Relaxed structures: NbIrNiZn

In NbIrNiZn, one Ni atom in 8 was replaced by Al or Pt. All runs used one cell of 32 atoms, in which the atoms and the lattice relaxed.

NbIrNiZn (I-4m2), relaxed in r2SCAN+rVV10:
{"group": "I-4m2", "cell": {"a": 3.887, "c": 7.3}, "sites": [["Ir", "2c", 0, 0.5, 0.25], ["Nb", "2a", 0, 0, 0], ["Ni", "2d", 0, 0.5, 0.75], ["Zn", "2b", 0, 0, 0.5]]}

Al substituting for Ni in NbIrNiZn (I-4m2), 1 in 8, relaxed in r2SCAN:
{"group": "I-4m2", "cell": {"a": 7.84, "c": 14.627}, "sites": [["Al", "2d", 0, 0.5, 0.75], ["Ir", "2a", 0, 0, 0], ["Ir", "2b", 0, 0, 0.5], ["Ir", "4f", 0, 0.5, 0.5027], ["Ir", "8h", 0.2488, 0.2512, 0.25], ["Nb", "8i", 0, 0.242, 0.8749], ["Nb", "8i", 0, 0.2524, 0.3767], ["Ni", "2c", 0, 0.5, 0.25], ["Ni", "4e", 0, 0, 0.2524], ["Ni", "8g", 0.2497, 0.2497, 0], ["Zn", "8i", 0, 0.2478, 0.6236], ["Zn", "8i", 0, 0.2529, 0.124]]}

Al substituting for Ni in NbIrNiZn (I-4m2), 1 in 8, relaxed in PBEsol:
{"group": "I-4m2", "cell": {"a": 7.769, "c": 14.67}, "sites": [["Al", "2d", 0, 0.5, 0.75], ["Ir", "2a", 0, 0, 0], ["Ir", "2b", 0, 0, 0.5], ["Ir", "4f", 0, 0.5, 0.5027], ["Ir", "8h", 0.2485, 0.2515, 0.25], ["Nb", "8i", 0, 0.242, 0.875], ["Nb", "8i", 0, 0.2523, 0.3768], ["Ni", "2c", 0, 0.5, 0.25], ["Ni", "4e", 0, 0, 0.2524], ["Ni", "8g", 0.2497, 0.2497, 0], ["Zn", "8i", 0, 0.2478, 0.6237], ["Zn", "8i", 0, 0.2531, 0.1239]]}

Al substituting for Ni in NbIrNiZn (I-4m2), 1 in 8, relaxed in r2SCAN+rVV10:
{"group": "I-4m2", "cell": {"a": 7.811, "c": 14.603}, "sites": [["Al", "2d", 0, 0.5, 0.75], ["Ir", "2a", 0, 0, 0], ["Ir", "2b", 0, 0, 0.5], ["Ir", "4f", 0, 0.5, 0.5028], ["Ir", "8h", 0.2487, 0.2513, 0.25], ["Nb", "8i", 0, 0.242, 0.875], ["Nb", "8i", 0, 0.2524, 0.3767], ["Ni", "2c", 0, 0.5, 0.25], ["Ni", "4e", 0, 0, 0.2524], ["Ni", "8g", 0.2497, 0.2497, 0], ["Zn", "8i", 0, 0.2478, 0.6237], ["Zn", "8i", 0, 0.253, 0.1239]]}

Pt substituting for Ni in NbIrNiZn (I-4m2), 1 in 8, relaxed in r2SCAN:
{"group": "I-4m2", "cell": {"a": 7.825, "c": 14.701}, "sites": [["Ir", "2a", 0, 0, 0], ["Ir", "2b", 0, 0, 0.5], ["Ir", "4f", 0, 0.5, 0.0009], ["Ir", "8h", 0.2475, 0.2525, 0.25], ["Nb", "8i", 0, 0.2476, 0.8772], ["Nb", "8i", 0, 0.2505, 0.3745], ["Ni", "2c", 0, 0.5, 0.25], ["Ni", "4e", 0, 0, 0.2495], ["Ni", "8g", 0.2497, 0.2497, 0], ["Pt", "2d", 0, 0.5, 0.75], ["Zn", "8i", 0, 0.2474, 0.6225], ["Zn", "8i", 0, 0.2506, 0.1256]]}

Pt substituting for Ni in NbIrNiZn (I-4m2), 1 in 8, relaxed in PBEsol:
{"group": "I-4m2", "cell": {"a": 7.755, "c": 14.739}, "sites": [["Ir", "2a", 0, 0, 0], ["Ir", "2b", 0, 0, 0.5], ["Ir", "4f", 0, 0.5, 0.0007], ["Ir", "8h", 0.2473, 0.2527, 0.25], ["Nb", "8i", 0, 0.2474, 0.8771], ["Nb", "8i", 0, 0.2506, 0.3746], ["Ni", "2c", 0, 0.5, 0.25], ["Ni", "4e", 0, 0, 0.2496], ["Ni", "8g", 0.2498, 0.2498, 0], ["Pt", "2d", 0, 0.5, 0.75], ["Zn", "8i", 0, 0.2475, 0.6227], ["Zn", "8i", 0, 0.2507, 0.1254]]}

Pt substituting for Ni in NbIrNiZn (I-4m2), 1 in 8, relaxed in r2SCAN+rVV10:
{"group": "I-4m2", "cell": {"a": 7.796, "c": 14.674}, "sites": [["Ir", "2a", 0, 0, 0], ["Ir", "2b", 0, 0, 0.5], ["Ir", "4f", 0, 0.5, 0.0008], ["Ir", "8h", 0.2474, 0.2526, 0.25], ["Nb", "8i", 0, 0.2474, 0.8771], ["Nb", "8i", 0, 0.2505, 0.3745], ["Ni", "2c", 0, 0.5, 0.25], ["Ni", "4e", 0, 0, 0.2495], ["Ni", "8g", 0.2497, 0.2497, 0], ["Pt", "2d", 0, 0.5, 0.75], ["Zn", "8i", 0, 0.2475, 0.6225], ["Zn", "8i", 0, 0.2507, 0.1255]]}
